Relaxed structures: MoCo2Cu

In MoCo2Cu, every Mo atom was replaced by Nb, Ta or W. Each began in the structure of MoCo2Cu, and the atoms and the lattice relaxed within its symmetry.

MoCo2Cu (I4/mmm), relaxed in TM (VASP):
{"group": "I4/mmm", "cell": {"a": 3.684, "c": 6.846}, "sites": [["Co", "4d", 0, 0.5, 0.25], ["Cu", "2b", 0, 0, 0.5], ["Mo", "2a", 0, 0, 0]]}

MoCo2Cu (I4/mmm), relaxed in HSE12s (our DFT code):
{"group": "I4/mmm", "cell": {"a": 3.711, "c": 6.64}, "sites": [["Co", "4d", 0, 0.5, 0.25], ["Cu", "2b", 0, 0, 0.5], ["Mo", "2a", 0, 0, 0]]}

TaCo2Cu (started in Fm-3m), relaxed in r2SCAN (VASP):
{"group": "I4/mmm", "cell": {"a": 4.098, "c": 5.797}, "sites": [["Co", "4d", 0, 0.5, 0.25], ["Cu", "2b", 0, 0, 0.5], ["Ta", "2a", 0, 0, 0]]}

TaCo2Cu (Fm-3m), relaxed in HSE12s (our DFT code):
{"group": "Fm-3m", "cell": {"a": 5.779}, "sites": [["Co", "8c", 0.25, 0.25, 0.25], ["Cu", "4b", 0, 0, 0.5], ["Ta", "4a", 0, 0, 0]]}

TaCo2Cu (started in Fm-3m), relaxed in HSE06 (our DFT code):
{"group": "I4/mmm", "cell": {"a": 4.092, "c": 5.785}, "sites": [["Co", "4d", 0, 0.5, 0.25], ["Cu", "2b", 0, 0, 0.5], ["Ta", "2a", 0, 0, 0]]}

WCo2Cu (I4/mmm), relaxed in PBEsol (our DFT code):
{"group": "I4/mmm", "cell": {"a": 3.688, "c": 6.796}, "sites": [["Co", "4d", 0, 0.5, 0.25], ["Cu", "2b", 0, 0, 0.5], ["W", "2a", 0, 0, 0]]}

WCo2Cu (I4/mmm), relaxed in TM (VASP):
{"group": "I4/mmm", "cell": {"a": 3.695, "c": 6.823}, "sites": [["Co", "4d", 0, 0.5, 0.25], ["Cu", "2b", 0, 0, 0.5], ["W", "2a", 0, 0, 0]]}

WCo2Cu (I4/mmm), relaxed in r2SCAN (VASP):
{"group": "I4/mmm", "cell": {"a": 3.717, "c": 6.766}, "sites": [["Co", "4d", 0, 0.5, 0.25], ["Cu", "2b", 0, 0, 0.5], ["W", "2a", 0, 0, 0]]}

WCo2Cu (I4/mmm), relaxed in HSE12s (our DFT code):
{"group": "I4/mmm", "cell": {"a": 3.724, "c": 6.619}, "sites": [["Co", "4d", 0, 0.5, 0.25], ["Cu", "2b", 0, 0, 0.5], ["W", "2a", 0, 0, 0]]}

WCo2Cu (I4/mmm), relaxed in HSE06 (our DFT code):
{"group": "I4/mmm", "cell": {"a": 3.709, "c": 6.718}, "sites": [["Co", "4d", 0, 0.5, 0.25], ["Cu", "2b", 0, 0, 0.5], ["W", "2a", 0, 0, 0]]}

NbCo2Cu (I4/mmm), held on the lattice of MoCo2Cu, spin-polarized, relaxed in PBEsol (our DFT code):
{"group": "I4/mmm", "cell": {"a": 3.672, "c": 6.821}, "sites": [["Co", "4d", 0, 0.5, 0.25], ["Cu", "2b", 0, 0, 0.5], ["Nb", "2a", 0, 0, 0]]}

NbCo2Cu (I4/mmm), held on the lattice of MoCo2Cu, spin-polarized, relaxed in r2SCAN (VASP):
{"group": "I4/mmm", "cell": {"a": 3.703, "c": 6.796}, "sites": [["Co", "4d", 0, 0.5, 0.25], ["Cu", "2b", 0, 0, 0.5], ["Nb", "2a", 0, 0, 0]]}

NbCo2Cu (I4/mmm), held on the lattice of MoCo2Cu, spin-polarized, relaxed in HSE12s (our DFT code) (doubtful):
{"group": "I4/mmm", "cell": {"a": 3.711, "c": 6.64}, "sites": [["Co", "4d", 0, 0.5, 0.25], ["Cu", "2b", 0, 0, 0.5], ["Nb", "2a", 0, 0, 0]]}

NbCo2Cu (I4/mmm), held on the lattice of MoCo2Cu, spin-polarized, relaxed in HSE06 (our DFT code) (doubtful):
{"group": "I4/mmm", "cell": {"a": 3.691, "c": 6.745}, "sites": [["Co", "4d", 0, 0.5, 0.25], ["Cu", "2b", 0, 0, 0.5], ["Nb", "2a", 0, 0, 0]]}
